SnSeClI (Cm)

The starting structure is that of BiI (C2/m), with half of the I replaced by Cl and Bi replaced by equal parts of Sn and Se in one ordered arrangement.

Method
Structure relaxed by PBE+D3(BJ) in a DFT program.

Computing times, on virtual CPUs of a shared Intel Xeon (Granite Rapids) server
Method | k-points | One run
PBE+D3(BJ) | 8×8×2 | 2.7 min on 6 CPUs
r2SCAN | 8×8×2 | 4.8 min on 2 CPUs
One run is the wall time to compute the 16-atom cell from scratch, at fixed geometry with those k-points, plus any analysis of its bands, orbitals and charges, which differs between methods.

A machine-learned potential finds that this structure, once disturbed, distorts and gains at least 35 meV per atom. The density of states is a broadened average over interpolated bands, and can be 20% or more from the value at the Fermi level itself. The formation energy's elemental references include the I2 molecule.

Structure
The crystal is monoclinic (Cm). Its primitive cell in extended XYZ format, in Å:
16
Lattice="7.113 -1.9712 0.801 7.113 1.9712 0.801 0.6387 0 18.512" pbc="T T T"
Cl 12.836 0 12.036
Cl 1.756 0 7.776
Cl 4.871 0 18.37
Cl 7.894 0 2.766
Se 4.036 0 11.34
Se 1.394 0 16.972
Se 6.339 0 15.122
Se 0.896 0 14.672
Sn 11.126 0 9.15
Sn 12.825 0 1.676
Sn 9.667 0 6.575
Sn 0.674 0 3.913
I 9.199 0 12.247
I 6.001 0 7.207
I 11.343 0 15.735
I 3.834 0 3.753

Properties
Property | PBE+D3(BJ)
Formation energy (eV/atom) | −0.441
Volume per atom (Å³) | 32.32
Density of states within 0.4 eV of E_F (states/eV per atom) | 0.24

It has no band gap in PBE+D3(BJ), and the states at the Fermi level are mainly Se p and I p.